Relaxed structures: Ta5Ti3C8

One point defect at a time was put into Ta5Ti3C8: C vacancy (site 2 of 3); C vacancy (site 3 of 3). The perfect cell has 32 atoms. Its lattice was held, and the atoms relaxed.

Ta5Ti3C8 (C2/m), relaxed in r2SCAN:
{"group": "C2/m", "cell": {"a": 6.245, "b": 12.497, "c": 5.406, "beta": 125.26}, "sites": [["C", "4e", 0.25, 0.25, 0], ["C", "4i", 0.2492, 0, 0.0027], ["C", "8j", 0.2495, 0.1242, 0.4964], ["Ta", "2c", 0, 0, 0.5], ["Ta", "4g", 0, 0.3743, 0], ["Ta", "4h", 0, 0.2518, 0.5], ["Ti", "2d", 0, 0.5, 0.5], ["Ti", "4g", 0, 0.1223, 0]]}

Ta5Ti3C8 (C2/m), relaxed in PBEsol:
{"group": "C2/m", "cell": {"a": 6.208, "b": 12.425, "c": 5.372, "beta": 125.25}, "sites": [["C", "4e", 0.25, 0.25, 0], ["C", "4i", 0.2488, 0, 0.0036], ["C", "8j", 0.2495, 0.124, 0.4956], ["Ta", "2c", 0, 0, 0.5], ["Ta", "4g", 0, 0.3746, 0], ["Ta", "4h", 0, 0.2514, 0.5], ["Ti", "2d", 0, 0.5, 0.5], ["Ti", "4g", 0, 0.1227, 0]]}

A neutral C vacancy (site 2 of 3) in Ta5Ti3C8 (C2/m), 32-atom cell, relaxed in r2SCAN:
{"group": "P-1", "cell": {"a": 6.245, "b": 6.985, "c": 8.829, "alpha": 89.99, "beta": 89.98, "gamma": 63.45}, "sites": [["C", "1e", 0.5, 0.5, 0], ["C", "1g", 0, 0.5, 0.5], ["C", "1h", 0.5, 0.5, 0.5], ["C", "2i", 0.1236, 0.75, 0.752], ["C", "2i", 0.1259, 0.7497, 0.2481], ["C", "2i", 0.2488, 0.9987, 0.0016], ["C", "2i", 0.2531, 0.9983, 0.4986], ["C", "2i", 0.3729, 0.2502, 0.2511], ["C", "2i", 0.375, 0.2506, 0.7488], ["Ta", "2i", 0.0018, 0.4967, 0.2634], ["Ta", "2i", 0.1279, 0.7513, 0.5], ["Ta", "2i", 0.2493, 0.0017, 0.7501], ["Ta", "2i", 0.3891, 0.241, 0.9998], ["Ta", "2i", 0.4985, 0.5031, 0.2438], ["Ti", "2i", 0.1246, 0.7642, 0.0002], ["Ti", "2i", 0.2493, 0.0014, 0.2502], ["Ti", "2i", 0.3815, 0.2432, 0.4999]]}

A neutral C vacancy (site 2 of 3) in Ta5Ti3C8 (C2/m), 32-atom cell, relaxed in PBEsol:
{"group": "P-1", "cell": {"a": 6.208, "b": 6.945, "c": 8.774, "alpha": 89.98, "beta": 89.96, "gamma": 63.45}, "sites": [["C", "1c", 0, 0.5, 0], ["C", "1g", 0, 0.5, 0.5], ["C", "1h", 0.5, 0.5, 0.5], ["C", "2i", 0.1237, 0.7502, 0.7523], ["C", "2i", 0.1268, 0.7504, 0.2475], ["C", "2i", 0.2469, 0.0013, 0.002], ["C", "2i", 0.2523, 0.0016, 0.4982], ["C", "2i", 0.3742, 0.2501, 0.2516], ["C", "2i", 0.3774, 0.2498, 0.7486], ["Ta", "2i", 0.0013, 0.4975, 0.2446], ["Ta", "2i", 0.121, 0.7518, 0.5], ["Ta", "2i", 0.251, 0.9982, 0.7502], ["Ta", "2i", 0.3703, 0.2414, 0.0002], ["Ta", "2i", 0.4988, 0.5027, 0.2624], ["Ti", "2i", 0.1113, 0.7635, 0.9997], ["Ti", "2i", 0.2508, 0.9985, 0.25], ["Ti", "2i", 0.3756, 0.2436, 0.5001]]}

A neutral C vacancy (site 3 of 3) in Ta5Ti3C8 (C2/m), 32-atom cell, relaxed in r2SCAN:
31
Lattice="6.245 0 -0.0008 3.1225 6.2484 -0.0004 -0.0012 0 8.8289" pbc="T T T"
Ta 1.561 0 2.157
C 3.133 1.539 2.22
C 6.232 1.54 2.186
Ta 4.683 3.094 2.205
Ta 7.806 3.155 2.205
C 3.109 4.709 2.186
C 6.255 4.709 2.219
Ti 4.675 0 2.348
C 1.566 0 4.419
C 4.664 0 4.411
Ti 3.098 1.545 4.416
Ta 6.262 1.581 4.417
C 1.565 3.114 4.412
C 4.688 3.134 4.411
Ta 3.14 4.668 4.417
Ti 6.22 4.703 4.416
Ta 4.675 0 6.523
C 3.113 1.542 6.604
C 6.247 1.542 6.641
Ta 1.559 3.11 6.618
Ta 4.682 3.139 6.618
C 3.124 4.707 6.641
C 6.236 4.706 6.603
Ti 1.559 0 6.671
C 1.54 0 8.813
Ta 3.078 1.626 8.824
Ti 6.311 1.616 8.823
C 1.563 3.117 8.824
C 4.685 3.131 8.824
Ti 3.188 4.633 8.824
Ta 6.201 4.622 8.823

A neutral C vacancy (site 3 of 3) in Ta5Ti3C8 (C2/m), 32-atom cell, relaxed in PBEsol:
31
Lattice="6.2081 0 -0.0021 3.1041 6.2125 -0.001 -0.003 0 8.7743" pbc="T T T"
Ta 1.55 0 2.148
C 3.116 1.529 2.208
C 6.192 1.529 2.168
Ta 4.657 3.079 2.19
Ta 7.761 3.134 2.189
C 3.088 4.684 2.169
C 6.22 4.683 2.207
Ti 4.646 0 2.327
C 1.562 0 4.396
C 4.631 0 4.38
Ti 3.081 1.54 4.388
Ta 6.223 1.568 4.388
C 1.555 3.097 4.384
C 4.659 3.116 4.383
Ta 3.119 4.644 4.389
Ti 6.185 4.672 4.387
Ta 4.645 0 6.486
Ti 1.547 0 6.624
C 3.091 1.531 6.56
C 6.211 1.531 6.601
Ta 1.55 3.098 6.578
Ta 4.654 3.115 6.577
C 3.107 4.682 6.603
C 6.195 4.681 6.559
C 1.524 0 8.754
Ta 3.059 1.61 8.769
Ti 6.27 1.607 8.768
C 1.553 3.099 8.77
C 4.657 3.113 8.769
Ti 3.166 4.605 8.769
Ta 6.163 4.603 8.768
